Relaxed structures: NbVO5

Films of NbVO5 with (100) faces were cut to different thicknesses. Each has the bulk's composition, and bare surfaces. Indices refer to the conventional cell of the ordered crystal (Pmn21). The in-plane lattice was held at the bulk's, and all atoms relaxed.

The (100) surface of NbVO5 (Pmn21), 3.7 Å film, relaxed in PBE (VASP):
14
Lattice="4.0878 0 0 0 12.4255 0 0 0 14.8609" pbc="T T F"
O 3.875 9.901 6.125
O 1.94 7.918 6.321
O 3.94 2.691 6.463
O 1.902 4.442 6.773
Nb 0.202 8.004 6.78
O 3.946 6.134 7.081
V 0.331 4.398 7.162
V 3.756 10.611 7.699
O 0.142 12.347 7.78
Nb 3.886 1.791 8.081
O 2.185 10.655 8.088
O 0.148 8.904 8.398
O 2.148 1.705 8.54
O 0.213 3.689 8.736

The (100) surface of NbVO5 (Pmn21), 5.6 Å film, relaxed in PBE (VASP):
21
Lattice="4.0878 0 0 0 12.4255 0 0 0 16.7217" pbc="T T F"
O 1.781 4.318 5.586
O 1.979 7.996 5.82
O 3.93 6.04 6.366
Nb 0.366 7.907 6.543
V 0.679 4.505 6.722
O 3.849 2.964 6.825
O 3.883 9.725 6.884
O 1.784 1.799 8.361
Nb 3.569 1.864 8.361
O 1.436 4.726 8.361
O 0.84 7.657 8.361
O 1.871 10.667 8.361
V 3.481 10.665 8.361
O 3.886 12.393 8.361
O 3.883 9.725 9.837
O 3.849 2.964 9.897
V 0.679 4.505 10
Nb 0.366 7.907 10.179
O 3.93 6.04 10.356
O 1.979 7.996 10.902
O 1.781 4.318 11.136

The (100) surface of NbVO5 (Pmn21), 7.4 Å film, relaxed in PBE (VASP):
28
Lattice="4.0878 0 0 0 12.4255 0 0 0 18.5826" pbc="T T F"
O 3.988 5.968 6.164
O 1.996 7.886 6.274
O 4.083 2.95 6.533
O 3.985 9.774 6.605
Nb 0.239 7.815 6.664
V 0.356 4.549 7.146
O 1.96 4.698 7.241
O 3.999 0.08 7.564
V 3.643 10.81 7.957
O 2.035 10.803 8.071
O 1.945 1.9 8.214
Nb 3.716 1.863 8.15
O 0.146 7.653 8.485
O 4.061 4.018 8.897
O 0.027 10.231 9.686
O 3.941 1.44 10.097
Nb 0.372 8.076 10.432
O 2.143 8.113 10.369
O 2.053 4.59 10.511
V 0.445 4.597 10.626
O 0.088 6.292 11.018
O 2.128 10.91 11.341
V 3.732 10.761 11.437
Nb 3.849 1.602 11.919
O 0.103 3.561 11.978
O 0.005 9.163 12.05
O 2.092 1.673 12.309
O 0.1 12.181 12.418

The (100) surface of NbVO5 (Pmn21), 9.3 Å film, relaxed in PBE (VASP):
35
Lattice="4.0878 0 0 0 12.4255 0 0 0 20.4434" pbc="T T F"
O 3.98 6.097 6.026
O 1.938 8.116 5.978
O 3.998 2.681 6.383
O 1.926 4.449 6.424
Nb 0.21 7.953 6.483
V 0.328 4.415 6.634
O 3.964 9.924 6.953
O 1.993 1.959 8.249
Nb 3.765 1.979 8.222
O 4.035 0.063 8.261
O 0.312 7.691 8.285
O 0.069 4.154 8.377
V 3.685 10.768 8.45
O 2.074 10.726 8.595
O 4.07 2.405 10.222
O 2.117 4.302 10.222
V 0.517 4.361 10.222
O 0.171 6.036 10.222
Nb 0.541 7.953 10.222
O 2.309 8.014 10.222
O 0.05 10.003 10.222
O 2.074 10.726 11.849
V 3.685 10.768 11.993
O 0.069 4.154 12.067
O 4.035 0.063 12.182
O 1.993 1.959 12.194
Nb 3.765 1.979 12.222
O 0.312 7.691 12.158
O 3.964 9.924 13.491
V 0.328 4.415 13.809
O 1.926 4.449 14.019
Nb 0.21 7.953 13.96
O 3.998 2.681 14.06
O 3.98 6.097 14.417
O 1.938 8.116 14.465
